Relaxed structures from a DFT study of interstitial F in AlP (F-43m)

They can include metastable forms and reference structures, such as a clean host or a free molecule. Learned potentials proposed many of the starting structures, and made any amorphous part.

A periodic cell (Al64FP64, charge +1), relaxed in r2SCAN:
129
Lattice="-10.9567 0 10.9567 0 10.9567 10.9567 -10.9567 10.9567 0" pbc="T T T"
Al -5.48 5.476 0.007
Al -2.747 5.476 2.742
Al -10.939 8.213 2.734
Al -13.633 10.942 2.712
Al -8.209 5.492 2.753
P -4.127 4.085 4.112
P -6.851 6.864 4.112
P -9.586 9.592 4.104
P -12.314 12.327 4.1
Al -5.493 5.493 5.471
Al -11.02 5.553 5.503
Al -13.678 8.213 5.486
Al -8.223 8.232 5.484
Al -16.313 10.832 5.519
Al -10.951 10.957 5.477
Al -13.679 13.691 5.469
Al -8.507 3.069 5.771
P -4.104 6.841 6.835
P -12.336 9.605 6.849
P -6.844 9.592 6.846
P -15.077 12.344 6.841
P -9.582 12.327 6.842
P -12.32 15.061 6.844
P -6.854 4.207 6.942
P -9.603 6.882 6.864
Al -5.495 2.743 8.239
Al -10.988 2.765 8.25
Al -13.709 5.498 8.227
Al -2.733 5.476 8.208
Al -16.435 8.215 8.228
Al -10.971 8.246 8.232
Al -5.473 8.214 8.2
Al -19.158 10.973 8.234
Al -13.703 10.965 8.227
Al -8.216 10.957 8.211
Al -10.954 13.688 8.213
Al -8.242 5.555 8.284
P -9.598 4.13 9.603
P -12.332 6.863 9.594
P -6.834 6.878 9.606
P -15.07 9.593 9.59
P -9.588 9.606 9.597
P -4.081 9.571 9.552
P -17.804 12.335 9.605
P -12.33 12.333 9.59
P -6.84 12.327 9.574
P -15.062 15.068 9.58
P -9.584 15.061 9.579
P -12.311 17.797 9.571
Al -13.648 2.759 10.909
Al -8.225 8.215 10.941
Al -5.451 10.943 10.893
Al -21.891 10.958 10.942
Al -8.209 13.691 10.938
Al -13.677 19.165 10.938
Al -8.222 2.753 10.965
Al -10.966 5.499 10.971
Al -5.476 5.477 10.951
Al -19.165 8.216 10.954
Al -13.703 8.223 10.964
Al -16.432 10.957 10.969
Al -10.967 10.965 10.963
Al -13.697 13.701 10.958
Al -10.947 16.432 10.95
P -4.009 12.277 12.227
P -12.328 4.117 12.328
P -15.07 6.846 12.33
P -9.583 6.864 12.33
P -6.794 9.549 12.274
P -17.807 9.59 12.328
P -12.329 9.593 12.331
P -20.541 12.331 12.322
P -15.065 12.336 12.327
P -9.581 12.345 12.336
P -6.851 15.042 12.342
P -17.801 15.074 12.324
P -12.319 15.068 12.322
P -15.044 17.791 12.305
P -9.573 17.797 12.321
P -12.291 20.527 12.299
Al -5.317 13.691 13.534
Al -8.26 10.835 13.575
Al -10.949 2.745 13.688
Al -8.216 5.481 13.69
Al -16.432 8.225 13.694
Al -10.967 8.215 13.697
Al -19.171 10.963 13.696
Al -13.707 10.957 13.694
Al -16.435 13.702 13.697
Al -10.977 13.7 13.712
Al -13.689 16.433 13.693
Al -16.416 19.13 13.678
P -6.492 11.963 14.708
P -15.011 20.502 15.013
P -12.328 6.841 15.063
P -15.066 9.589 15.068
P -9.584 9.59 15.073
P -17.802 12.332 15.063
P -12.343 12.335 15.066
P -20.538 15.068 15.059
P -15.062 15.074 15.062
P -9.678 15.162 15.071
P -17.799 17.804 15.06
P -12.343 17.833 15.052
F -7.385 13.179 15.619
Al -10.953 5.472 16.427
Al -13.693 8.216 16.427
Al -16.434 10.963 16.432
Al -10.972 10.973 16.42
Al -19.17 13.698 16.431
Al -13.702 13.71 16.44
Al -16.428 16.437 16.434
Al -19.169 19.158 16.431
P -12.312 9.585 17.789
P -15.061 12.33 17.802
P -9.628 12.331 17.847
P -17.798 15.068 17.798
P -12.341 15.087 17.816
P -20.539 17.797 17.799
P -15.068 17.82 17.801
P -17.811 20.546 17.802
Al -10.946 8.216 19.164
Al -13.681 10.958 19.152
Al -16.427 13.702 19.166
Al -19.167 16.429 19.17
P -12.313 12.319 20.532
P -15.066 15.072 20.545
P -17.802 17.798 20.545
P -20.527 20.542 20.53

A periodic cell (Al27FP27, charge +1), relaxed in r2SCAN:
55
Lattice="-8.2175 0 8.2175 0 8.2175 8.2175 -8.2175 8.2175 0" pbc="T T T"
Al -2.753 5.468 2.764
P -9.53 9.538 4.006
P -4.114 4.075 4.131
P -6.835 6.831 4.077
Al -10.809 10.947 5.343
Al -8.181 8.215 5.435
Al -5.483 5.481 5.477
P -11.961 9.207 6.507
P -6.987 4.242 6.83
P -4.115 6.847 6.829
P -9.631 6.886 6.761
P -6.844 9.585 6.819
P -9.577 12.299 6.834
F -13.176 10.351 7.137
Al -2.742 5.471 8.169
Al -8.318 5.568 8.22
Al -5.482 8.216 8.194
Al -8.197 10.94 8.203
Al -10.881 8.138 8.31
Al -5.796 3.042 8.432
P -9.558 15.033 9.525
P -9.62 4.13 9.574
P -12.339 6.836 9.598
P -6.868 6.869 9.57
P -15.101 9.579 9.591
P -9.57 9.593 9.596
P -4.103 9.579 9.556
P -12.316 12.342 9.576
P -6.824 12.305 9.57
Al -8.227 2.764 10.926
Al -5.502 5.466 10.911
Al -2.716 8.185 10.866
Al -5.459 10.932 10.941
Al -8.2 13.677 10.921
Al -13.693 8.226 10.956
Al -8.208 8.22 10.978
Al -10.967 10.943 10.951
P -12.28 14.989 12.21
P -9.587 6.846 12.328
P -12.327 9.586 12.315
P -6.814 9.584 12.344
P -15.07 12.331 12.303
P -9.569 12.309 12.288
Al -13.687 16.268 13.542
Al -10.956 13.649 13.647
Al -10.959 8.213 13.685
Al -13.698 10.956 13.671
Al -8.224 10.95 13.692
Al -16.432 13.689 13.688
P -9.589 9.587 15.046
P -12.325 12.323 15.039
P -15.038 15.058 15.045
Al -8.214 8.214 16.387
Al -10.959 10.954 16.411
Al -13.683 13.678 16.419

A periodic cell (Al64FP64, charge +1), relaxed in r2SCAN:
129
Lattice="-10.9567 0 10.9567 0 10.9567 10.9567 -10.9567 10.9567 0" pbc="T T T"
Al -5.481 8.218 2.739
Al -2.75 5.474 2.756
P -12.256 12.281 4.015
P -4.117 4.087 4.137
P -6.845 6.84 4.103
P -9.574 9.574 4.085
Al -13.547 13.699 5.341
Al -8.228 2.743 5.495
Al -5.487 5.489 5.497
Al -8.212 8.218 5.467
Al -2.744 8.222 5.477
Al -10.92 10.95 5.451
P -14.704 11.959 6.508
P -9.639 6.898 6.827
P -4.118 6.858 6.848
P -12.329 9.588 6.793
P -6.856 9.592 6.841
P -9.586 12.325 6.837
P -12.33 15.05 6.844
P -6.975 4.234 6.861
F -15.895 13.084 7.195
Al -2.751 5.482 8.195
Al -8.315 5.571 8.242
Al -10.982 8.238 8.218
Al -5.493 8.227 8.216
Al -8.221 10.958 8.214
Al -10.946 13.689 8.209
Al -13.605 10.865 8.307
Al -5.79 3.043 8.474
P -9.62 4.132 9.596
P -12.348 6.867 9.583
P -6.871 6.875 9.595
P -15.083 9.583 9.601
P -9.607 9.604 9.582
P -4.112 9.587 9.576
P -17.857 12.326 9.634
P -12.319 12.34 9.601
P -6.85 12.326 9.58
P -15.064 15.106 9.624
P -9.582 15.057 9.578
P -12.323 17.788 9.563
Al -2.735 8.208 10.923
Al -5.482 10.953 10.945
Al -10.953 16.426 10.942
Al -8.26 2.765 10.98
Al -10.986 5.498 10.963
Al -5.503 5.51 10.973
Al -13.704 8.214 10.979
Al -8.24 8.239 10.962
Al -16.433 10.969 10.975
Al -10.954 10.96 10.98
Al -13.708 13.689 10.973
Al -8.212 13.693 10.955
Al -5.478 16.428 10.955
P -12.345 4.117 12.326
P -15.073 6.838 12.336
P -9.602 6.859 12.326
P -17.803 9.584 12.315
P -12.333 9.591 12.335
P -6.858 9.6 12.324
P -20.545 12.313 12.309
P -15.074 12.334 12.338
P -9.578 12.331 12.336
P -4.109 12.323 12.312
P -17.819 15.079 12.328
P -12.324 15.061 12.315
P -6.838 15.054 12.329
P -15.056 17.797 12.302
P -9.578 17.794 12.308
P -12.305 20.521 12.283
Al -10.929 2.754 13.648
Al -5.497 8.18 13.642
Al -2.721 10.933 13.627
Al -8.232 5.489 13.696
Al -10.963 8.22 13.704
Al -19.166 10.955 13.684
Al -13.701 10.959 13.703
Al -8.215 10.962 13.712
Al -16.449 13.707 13.698
Al -10.959 13.695 13.695
Al -5.468 13.682 13.694
Al -13.697 16.424 13.682
Al -8.212 16.427 13.688
Al -10.947 19.162 13.674
P -12.315 17.787 15.041
P -15.022 20.46 14.962
P -12.333 6.847 15.072
P -15.071 9.589 15.064
P -9.588 9.591 15.071
P -17.81 12.328 15.059
P -12.329 12.33 15.064
P -6.825 12.329 15.092
P -20.551 15.067 15.059
P -15.068 15.069 15.059
P -9.58 15.06 15.059
P -17.809 17.809 15.058
Al -16.434 21.752 16.286
Al -10.957 5.479 16.433
Al -8.218 8.217 16.432
Al -16.44 10.96 16.431
Al -10.964 10.958 16.433
Al -19.175 13.699 16.425
Al -13.701 13.697 16.431
Al -16.441 16.433 16.424
Al -10.959 16.426 16.424
Al -13.692 19.134 16.405
P -12.327 9.587 17.8
P -15.069 12.327 17.798
P -9.598 12.335 17.804
P -17.804 15.063 17.795
P -12.333 15.072 17.797
P -20.539 17.8 17.8
P -15.066 17.802 17.792
P -17.787 20.55 17.798
Al -10.954 8.213 19.161
Al -13.699 10.957 19.165
Al -8.223 10.968 19.151
Al -16.436 13.694 19.167
Al -10.969 13.708 19.172
Al -19.168 16.428 19.167
Al -13.701 16.435 19.17
Al -16.43 19.164 19.164
P -12.329 12.329 20.533
P -15.068 15.066 20.537
P -17.796 17.8 20.534
P -20.527 20.539 20.518
Al -10.95 10.95 21.879
Al -13.697 13.696 21.902
Al -19.168 19.169 21.898

A periodic cell (Al27FP27, charge -1), relaxed in r2SCAN:
55
Lattice="-8.2175 0 8.2175 0 8.2175 8.2175 -8.2175 8.2175 0" pbc="T T T"
Al -2.712 0.048 2.714
Al -5.462 2.748 2.725
Al -8.171 5.499 2.714
P -4.092 4.123 4.096
P -6.829 6.869 4.096
P -9.561 9.602 4.1
Al -5.468 0.046 5.471
Al -8.179 2.749 5.466
Al -2.721 2.748 5.466
Al -5.462 5.491 5.466
Al -8.226 8.198 5.492
P -6.833 4.127 6.835
P -9.627 6.803 6.794
P -4.093 6.87 6.831
P -12.303 9.599 6.841
P -9.562 12.335 6.835
P -6.846 9.575 6.852
Al -8.2 0.018 8.202
Al -5.464 2.748 8.179
Al -10.943 2.755 8.212
Al -13.682 5.489 8.213
Al -8.202 5.519 8.209
Al -2.711 5.499 8.173
Al -10.913 8.217 8.205
Al -5.488 8.195 8.233
Al -8.22 10.938 8.224
P -12.3 12.34 9.461
P -9.571 4.122 9.574
P -6.787 6.796 9.638
P -12.314 6.862 9.574
P -15.046 9.607 9.574
P -9.608 9.62 9.614
P -4.097 9.603 9.563
P -6.831 12.335 9.565
P -9.568 15.085 9.57
Al -8.211 2.753 10.946
Al -10.94 5.49 10.942
Al -13.677 8.224 10.946
Al -8.198 8.215 10.917
Al -11.028 11.079 11.029
Al -13.527 13.586 11.073
F -12.245 12.438 12.243
P -9.571 6.861 12.316
P -12.326 9.556 12.326
P -6.838 9.601 12.306
P -15.108 12.324 12.332
P -9.463 12.343 12.303
P -12.307 15.209 12.313
Al -11.061 13.597 13.542
Al -8.211 5.488 13.685
Al -10.943 8.224 13.677
Al -13.679 10.974 13.682
P -9.573 9.607 15.047
P -15.048 15.085 15.05
P -12.331 12.326 15.109

A periodic cell (Al27FP27, charge +1), relaxed in HSE06:
55
Lattice="-8.2175 0 8.2175 0 8.2175 8.2175 -8.2175 8.2175 0" pbc="T T T"
F -7.67 9.841 2.209
Al -2.735 0.023 2.731
Al -5.471 2.74 2.733
Al -8.19 5.484 2.711
Al -2.718 5.438 2.756
Al -0.273 2.942 3.019
P -4.131 4.118 4.123
P -6.845 6.902 4.057
P -9.722 9.598 4.248
Al -0.02 5.44 5.459
Al -5.485 5.534 5.451
Al -8.206 8.24 5.481
Al -5.464 10.922 5.468
Al -2.846 2.762 5.583
P -6.866 4.16 6.805
P -9.566 6.843 6.822
P -4.099 6.87 6.837
P -6.841 9.596 6.846
P -12.39 9.525 6.91
P -9.605 12.334 6.869
Al -5.414 2.895 8.149
Al -8.202 5.507 8.22
Al -2.714 5.532 8.224
Al -10.91 8.193 8.216
Al -5.466 8.227 8.209
Al -2.724 10.921 8.205
Al -8.213 10.958 8.211
Al -5.445 13.623 8.184
P -14.701 9.28 9.223
P -12.238 6.743 9.529
P -9.59 4.117 9.558
P -6.837 6.868 9.58
P -9.574 9.587 9.575
P -4.103 9.595 9.582
P -6.835 12.321 9.573
P -12.289 12.376 9.603
P -9.536 15.12 9.582
Al -5.478 5.506 10.945
Al -13.512 8.08 10.939
Al -8.211 8.217 10.948
Al -10.926 10.958 10.939
P -9.575 6.839 12.312
P -12.302 9.585 12.291
P -6.836 9.585 12.31
P -15.035 12.336 12.335
P -9.56 12.339 12.297
P -12.297 15.06 12.306
Al -5.476 8.192 13.647
Al -10.941 8.213 13.675
Al -8.199 10.958 13.661
Al -10.932 13.684 13.675
P -9.554 9.585 15.034
P -12.285 12.287 15.028
P -15.009 14.962 14.976
Al -8.202 8.082 16.247

A periodic cell (Al27FP27, net moment 1 μB), relaxed in HSE06:
55
Lattice="-8.2175 0 8.2175 0 8.2175 8.2175 -8.2175 8.2175 0" pbc="T T T"
F -7.808 9.685 2.29
Al -5.473 2.752 2.742
Al -8.203 5.5 2.726
Al -2.739 0.027 2.753
Al -0.262 2.859 2.993
P -4.125 4.145 4.114
P -6.851 6.912 4.071
P -9.75 9.603 4.274
Al -8.212 13.656 5.447
Al -8.2 2.745 5.466
Al -5.491 5.542 5.452
Al -8.228 8.245 5.479
Al -2.817 2.801 5.557
P -6.849 4.16 6.817
P -9.57 6.841 6.838
P -4.1 6.877 6.84
P -12.322 9.584 6.845
P -6.849 9.603 6.845
P -9.593 12.359 6.866
Al -5.4 2.856 8.141
Al -8.205 5.492 8.223
Al -2.71 5.542 8.233
Al -10.94 8.204 8.206
Al -5.471 8.237 8.212
Al -8.219 10.97 8.215
P -14.478 9.14 9.003
P -9.574 4.1 9.572
P -12.237 6.751 9.554
P -6.841 6.869 9.581
P -9.583 9.591 9.576
P -4.104 9.603 9.589
P -6.84 12.336 9.581
P -12.295 12.378 9.589
P -9.55 15.13 9.592
Al -5.485 5.49 10.945
Al -13.583 8.133 10.9
Al -10.943 10.964 10.941
Al -10.925 5.444 10.952
Al -8.214 8.225 10.955
P -9.573 6.835 12.314
P -12.309 9.576 12.289
P -6.834 9.59 12.322
P -15.053 12.31 12.308
P -9.568 12.336 12.309
P -12.318 15.057 12.31
Al -10.935 8.22 13.679
Al -13.685 10.928 13.673
Al -10.942 13.69 13.682
Al -13.683 16.422 13.682
P -12.294 12.287 15.033
P -15.033 14.967 14.977
P -9.547 9.576 15.052
Al -16.374 16.35 16.326
Al -10.933 10.93 16.425
Al -13.664 13.654 16.404

A periodic cell (Al27FP27, charge -1), relaxed in HSE06:
55
Lattice="-8.2175 0 8.2175 0 8.2175 8.2175 -8.2175 8.2175 0" pbc="T T T"
Al -0.016 0.019 0.018
Al -2.752 2.75 0.04
Al -5.505 5.5 0.048
Al -2.746 0.047 2.749
Al -5.493 2.749 2.755
Al -0.04 2.748 2.753
Al -8.221 5.49 2.753
Al -2.752 5.492 2.755
Al -5.489 8.223 2.759
P -4.122 4.123 4.125
P -6.862 6.863 4.122
P -9.594 9.599 4.133
Al -5.503 0.049 5.506
Al -2.752 2.748 5.497
Al -8.222 2.755 5.492
Al -5.492 5.491 5.496
Al -0.045 5.5 5.507
Al -8.232 8.216 5.525
Al -2.758 8.223 5.492
P -9.643 6.799 6.804
P -6.82 9.621 6.823
P -6.862 4.124 6.865
P -4.121 6.862 6.865
P -12.333 9.601 6.875
P -9.599 12.334 6.873
Al -5.489 2.753 8.224
Al -8.226 5.522 8.234
Al -2.75 5.489 8.223
Al -10.939 8.197 8.208
Al -5.522 8.214 8.238
Al -8.21 10.934 8.214
P -12.32 12.324 9.544
P -9.6 4.129 9.601
P -12.338 6.871 9.605
P -15.079 9.608 9.607
P -9.583 9.576 9.59
P -4.13 9.6 9.596
P -6.871 12.335 9.603
P -9.603 15.085 9.604
P -6.794 6.792 9.651
Al -8.2 8.193 10.943
Al -10.972 10.974 10.974
Al -13.578 13.585 11.125
P -9.604 6.871 12.341
P -12.326 9.556 12.327
P -6.873 9.603 12.337
P -9.545 12.327 12.322
P -12.34 15.208 12.346
P -15.19 12.34 12.353
F -12.41 12.436 12.407
Al -13.623 11.079 13.625
Al -11.112 13.596 13.591
P -9.606 9.608 15.08
P -15.083 15.086 15.084
P -12.35 12.343 15.189

A periodic cell (Al27FP27, net moment 1 μB), relaxed in HSE06:
55
Lattice="-8.2175 0 8.2175 0 8.2175 8.2175 -8.2175 8.2175 0" pbc="T T T"
Al -2.751 2.757 0.006
Al -5.49 5.486 0.035
Al -2.702 0.07 2.64
Al -0.051 2.712 2.736
Al -8.209 5.478 2.749
Al -5.496 2.748 2.756
Al -2.757 5.487 2.753
Al -5.492 8.236 2.767
P -4.123 4.115 4.119
P -6.861 6.855 4.12
P -9.606 9.565 4.149
Al -5.585 0.073 5.543
Al -2.768 2.736 5.487
Al -8.232 2.763 5.495
Al -5.494 5.48 5.489
Al -0.06 5.478 5.487
Al -8.233 8.18 5.527
Al -2.772 8.244 5.48
Al -5.509 10.966 5.506
P -4.124 6.86 6.847
P -6.863 4.125 6.866
P -9.597 6.785 6.86
P -12.318 9.569 6.876
P -6.864 9.566 6.882
P -9.599 12.305 6.857
Al -5.511 2.722 8.198
Al -2.752 5.473 8.182
Al -10.935 8.173 8.231
Al -0.022 8.221 8.216
Al -8.235 10.931 8.241
Al -8.193 5.491 8.282
Al -5.497 8.187 8.25
P -12.314 12.29 9.497
P -9.607 4.112 9.607
P -12.348 6.867 9.614
P -15.087 9.587 9.592
P -9.59 9.557 9.609
P -4.139 9.618 9.572
P -6.863 12.325 9.591
P -9.595 15.047 9.575
P -6.753 6.79 9.705
Al -8.208 8.182 10.966
Al -10.955 10.978 10.956
Al -13.614 13.498 11.066
P -9.62 6.868 12.341
P -12.344 9.62 12.329
P -6.891 9.612 12.33
P -9.555 12.336 12.327
F -12.411 12.847 12.284
P -15.187 12.281 12.368
P -12.203 15.371 12.469
Al -11.039 13.641 13.648
P -9.604 9.603 15.069
P -12.362 12.329 15.127
P -15.099 15.05 15.078

A periodic cell (Al27FP27, charge +1), relaxed in DD-RSH-CAM:
55
Lattice="-8.2175 0 8.2175 0 8.2175 8.2175 -8.2175 8.2175 0" pbc="T T T"
Al -5.471 2.742 2.733
Al -8.193 5.482 2.714
Al -2.729 5.466 2.745
Al -0.296 2.965 3.031
P -4.122 4.128 4.112
P -6.839 6.881 4.074
P -9.705 9.587 4.225
Al -5.485 5.508 5.471
Al -0.006 5.47 5.472
Al -8.202 8.231 5.48
Al -5.471 10.924 5.466
Al -2.811 2.777 5.551
P -6.856 4.128 6.832
P -9.56 6.833 6.819
P -4.098 6.863 6.837
P -6.843 9.592 6.847
P -12.34 9.534 6.86
P -9.593 12.346 6.862
Al -5.395 2.827 8.137
Al -8.204 5.491 8.219
Al -2.73 5.512 8.227
Al -10.902 8.194 8.202
Al -5.469 8.22 8.207
Al -2.73 10.926 8.206
Al -8.213 10.96 8.211
P -14.728 9.271 9.259
P -12.253 6.772 9.525
P -9.606 4.123 9.564
P -6.841 6.858 9.574
P -9.572 9.582 9.575
P -4.108 9.594 9.579
P -12.311 12.349 9.596
P -6.832 12.326 9.571
P -9.553 15.104 9.582
F -15.847 9.937 10.393
Al -5.485 5.492 10.941
Al -8.21 8.211 10.948
Al -2.746 8.232 10.943
Al -10.928 10.957 10.937
Al -13.53 8.085 10.953
P -9.581 6.846 12.32
P -12.302 9.586 12.294
P -6.837 9.584 12.309
P -15.048 12.343 12.345
P -9.561 12.334 12.299
P -12.302 15.049 12.298
Al -5.465 8.195 13.641
Al -10.942 8.22 13.687
Al -8.198 10.957 13.667
Al -10.936 13.68 13.673
P -9.552 9.588 15.047
P -12.293 12.286 15.026
P -15.002 14.993 14.994
Al -8.208 8.091 16.278
Al -13.66 13.633 16.4

A periodic cell (Al27FP27, net moment 1 μB), relaxed in DD-RSH-CAM:
55
Lattice="-8.2175 0 8.2175 0 8.2175 8.2175 -8.2175 8.2175 0" pbc="T T T"
F -7.819 9.687 2.296
Al -5.471 2.752 2.738
Al -8.201 5.502 2.722
Al -2.74 0.028 2.76
Al -0.243 2.837 2.974
P -4.125 4.146 4.109
P -6.853 6.91 4.076
P -9.747 9.609 4.274
Al -8.198 2.744 5.462
Al -5.49 5.54 5.451
Al -8.232 8.244 5.48
Al -2.819 2.804 5.559
P -6.849 4.159 6.815
P -9.576 6.841 6.839
P -4.099 6.877 6.84
P -6.848 9.6 6.844
P -12.326 9.589 6.851
P -9.587 12.361 6.864
Al -5.405 2.85 8.145
Al -8.206 5.49 8.22
Al -2.708 5.54 8.231
Al -10.943 8.207 8.21
Al -5.471 8.234 8.211
Al -8.215 10.97 8.213
P -14.498 9.134 9.024
P -9.571 4.099 9.569
P -12.24 6.756 9.559
P -6.838 6.862 9.579
P -9.579 9.593 9.574
P -4.103 9.599 9.588
P -6.839 12.338 9.58
P -12.292 12.377 9.588
P -9.556 15.131 9.594
Al -10.918 5.443 10.95
Al -5.481 5.486 10.946
Al -13.578 8.13 10.915
Al -8.21 8.223 10.948
Al -10.939 10.964 10.94
P -9.57 6.842 12.31
P -12.304 9.581 12.295
P -6.834 9.591 12.316
P -15.05 12.307 12.306
P -9.564 12.337 12.306
P -12.32 15.058 12.316
Al -10.933 8.219 13.679
Al -13.684 10.93 13.677
Al -16.426 13.656 13.656
Al -10.941 13.688 13.68
Al -13.686 16.426 13.685
P -9.553 9.583 15.049
P -12.297 12.294 15.035
P -15.036 14.973 14.978
Al -16.388 16.348 16.321
Al -10.937 10.933 16.425
Al -13.665 13.66 16.406

A periodic cell (Al27FP27, charge -1), relaxed in DD-RSH-CAM:
55
Lattice="-8.2175 0 8.2175 0 8.2175 8.2175 -8.2175 8.2175 0" pbc="T T T"
Al -0.016 0.019 0.018
Al -2.752 2.75 0.04
Al -5.504 5.5 0.048
Al -2.747 0.047 2.749
Al -5.493 2.748 2.755
Al -0.04 2.749 2.754
Al -8.221 5.489 2.754
Al -2.752 5.492 2.755
Al -5.489 8.224 2.759
P -4.122 4.123 4.125
P -6.862 6.864 4.123
P -9.594 9.598 4.134
Al -5.503 0.049 5.506
Al -2.751 2.748 5.497
Al -8.222 2.756 5.492
Al -5.492 5.491 5.496
Al -0.045 5.5 5.507
Al -8.232 8.215 5.527
Al -2.758 8.224 5.492
P -9.645 6.796 6.801
P -6.817 9.623 6.82
P -6.862 4.124 6.865
P -4.121 6.863 6.865
P -12.333 9.601 6.875
P -9.599 12.334 6.874
Al -5.489 2.753 8.224
Al -8.226 5.524 8.234
Al -2.751 5.488 8.223
Al -10.938 8.196 8.207
Al -5.524 8.214 8.238
Al -8.21 10.933 8.214
P -12.32 12.324 9.545
P -9.6 4.13 9.6
P -12.338 6.871 9.605
P -15.079 9.608 9.608
P -9.584 9.578 9.591
P -4.131 9.6 9.596
P -6.871 12.335 9.603
P -9.603 15.085 9.605
P -6.791 6.789 9.654
Al -8.199 8.192 10.942
Al -10.973 10.976 10.975
Al -13.574 13.581 11.129
P -9.604 6.872 12.341
P -12.326 9.558 12.327
P -6.873 9.603 12.337
P -9.546 12.327 12.322
P -12.341 15.208 12.346
P -15.189 12.341 12.353
F -12.411 12.437 12.407
Al -13.62 11.082 13.622
Al -11.116 13.592 13.587
P -9.606 9.608 15.079
P -15.083 15.086 15.084
P -12.35 12.344 15.189

A periodic cell (Al27FP27, net moment 1 μB), relaxed in DD-RSH-CAM:
55
Lattice="-8.2175 0 8.2175 0 8.2175 8.2175 -8.2175 8.2175 0" pbc="T T T"
Al -5.499 5.488 0.033
Al -2.702 0.088 2.648
Al -0.045 2.711 2.733
Al -5.496 2.754 2.75
Al -8.218 5.486 2.751
Al -2.756 5.48 2.751
Al -5.486 8.233 2.757
P -4.12 4.108 4.12
P -6.853 6.857 4.116
P -9.587 9.571 4.142
Al -5.609 0.09 5.548
Al -2.762 2.725 5.481
Al -8.246 2.774 5.497
Al -5.49 5.477 5.486
Al -0.07 5.473 5.492
Al -8.238 8.167 5.526
Al -2.771 8.248 5.478
Al -5.507 10.969 5.512
P -4.125 6.863 6.843
P -6.855 4.119 6.865
P -9.599 6.769 6.859
P -6.86 9.544 6.883
P -12.319 9.57 6.872
P -9.605 12.3 6.862
Al -5.511 2.709 8.198
Al -10.967 2.775 8.223
Al -2.761 5.47 8.182
Al -10.932 8.167 8.219
Al -0.036 8.213 8.218
Al -8.227 10.922 8.232
Al -8.174 5.496 8.284
Al -5.487 8.183 8.264
P -12.31 12.269 9.496
P -9.594 4.121 9.605
P -12.344 6.859 9.606
P -9.576 9.543 9.599
P -15.093 9.579 9.587
P -4.13 9.63 9.57
P -6.875 12.33 9.592
P -9.614 15.047 9.578
P -6.728 6.781 9.735
Al -10.949 10.961 10.949
Al -8.199 8.181 10.976
Al -13.614 13.438 11.076
P -9.621 6.866 12.34
P -12.35 9.623 12.331
P -6.897 9.631 12.333
P -9.57 12.337 12.318
F -12.415 12.885 12.272
P -15.19 12.273 12.378
P -12.17 15.448 12.521
Al -11.072 13.64 13.614
P -9.611 9.61 15.074
P -12.363 12.341 15.118
P -15.11 15.05 15.075
